Relaxed structures: RhBi2

In RhBi2, every Rh atom was replaced by Pd, Ir or Hg. Each began in the structure of RhBi2, and the atoms and the lattice relaxed within its symmetry.

RhBi2 (P21/c), relaxed in PBEsol (GPAW):
{"group": "P2_1/c", "cell": {"a": 6.91, "b": 6.819, "c": 6.965, "beta": 117.49}, "sites": [["Bi", "4e", 0.146, 0.1423, 0.8731], ["Bi", "4e", 0.3461, 0.6421, 0.1739], ["Rh", "4e", 0.273, 0.0016, 0.2881]]}

RhBi2 (P21/c), relaxed in revPBE (VASP):
{"group": "P2_1/c", "cell": {"a": 7.046, "b": 6.943, "c": 7.097, "beta": 117.21}, "sites": [["Bi", "4e", 0.1453, 0.1419, 0.8728], ["Bi", "4e", 0.3472, 0.6419, 0.1725], ["Rh", "4e", 0.2726, 0.001, 0.2874]]}

RhBi2 (P21/c), relaxed in PBE (CP2K):
{"group": "P2_1/c", "cell": {"a": 7.068, "b": 6.984, "c": 7.131, "beta": 117.05}, "sites": [["Bi", "4e", 0.147, 0.1413, 0.8733], ["Bi", "4e", 0.3461, 0.6411, 0.1744], ["Rh", "4e", 0.2737, 0.0007, 0.2891]]}

PdBi2 (Pnnm), relaxed in PBEsol (GPAW) (doubtful):
{"group": "Pnnm", "cell": {"a": 5.507, "b": 6.866, "c": 4.135}, "sites": [["Bi", "4g", 0.2168, 0.358, 0.5], ["Pd", "2b", 0, 0, 0.5]]}

PdBi2 (Pnnm), relaxed in revPBE (VASP):
{"group": "Pnnm", "cell": {"a": 5.645, "b": 7.026, "c": 4.226}, "sites": [["Bi", "4g", 0.2162, 0.6411, 0.5], ["Pd", "2b", 0, 0, 0.5]]}

PdBi2 (Pnnm), relaxed in PBE (CP2K):
{"group": "Pnnm", "cell": {"a": 5.687, "b": 7.028, "c": 4.211}, "sites": [["Bi", "4g", 0.2145, 0.6405, 0.5], ["Pd", "2b", 0, 0, 0.5]]}

IrBi2 (P21/c), relaxed in revPBE (VASP):
{"group": "P2_1/c", "cell": {"a": 7.033, "b": 6.935, "c": 7.114, "beta": 115.78}, "sites": [["Bi", "4e", 0.1444, 0.1397, 0.8788], ["Bi", "4e", 0.347, 0.6399, 0.1752], ["Ir", "4e", 0.2724, 0.0013, 0.2902]]}

IrBi2 (P21/c), relaxed in PBE (CP2K):
{"group": "P2_1/c", "cell": {"a": 7.037, "b": 6.939, "c": 7.119, "beta": 115.72}, "sites": [["Bi", "4e", 0.1453, 0.1396, 0.8783], ["Bi", "4e", 0.347, 0.6398, 0.1753], ["Ir", "4e", 0.2721, 0.0012, 0.29]]}

HgBi2 (P21/c), held on the lattice of RhBi2, relaxed in PBEsol (GPAW):
{"group": "P2_1/c", "cell": {"a": 6.911, "b": 6.819, "c": 6.965, "beta": 117.49}, "sites": [["Bi", "4e", 0.1062, 0.2147, 0.9647], ["Bi", "4e", 0.3409, 0.5615, 0.2743], ["Hg", "4e", 0.2989, 0.537, 0.8338]]}

HgBi2 (P21/c), held on the lattice of RhBi2, relaxed in revPBE (VASP):
{"group": "P2_1/c", "cell": {"a": 7.046, "b": 6.943, "c": 7.097, "beta": 117.21}, "sites": [["Bi", "4e", 0.1049, 0.2149, 0.9695], ["Bi", "4e", 0.3376, 0.5585, 0.2766], ["Hg", "4e", 0.2995, 0.5383, 0.836]]}

HgBi2 (P21/c), held on the lattice of RhBi2, relaxed in PBE (CP2K):
{"group": "P2_1/c", "cell": {"a": 7.07, "b": 6.982, "c": 7.131, "beta": 117.05}, "sites": [["Bi", "4e", 0.1051, 0.2137, 0.968], ["Bi", "4e", 0.3386, 0.5603, 0.2754], ["Hg", "4e", 0.2997, 0.5374, 0.8365]]}
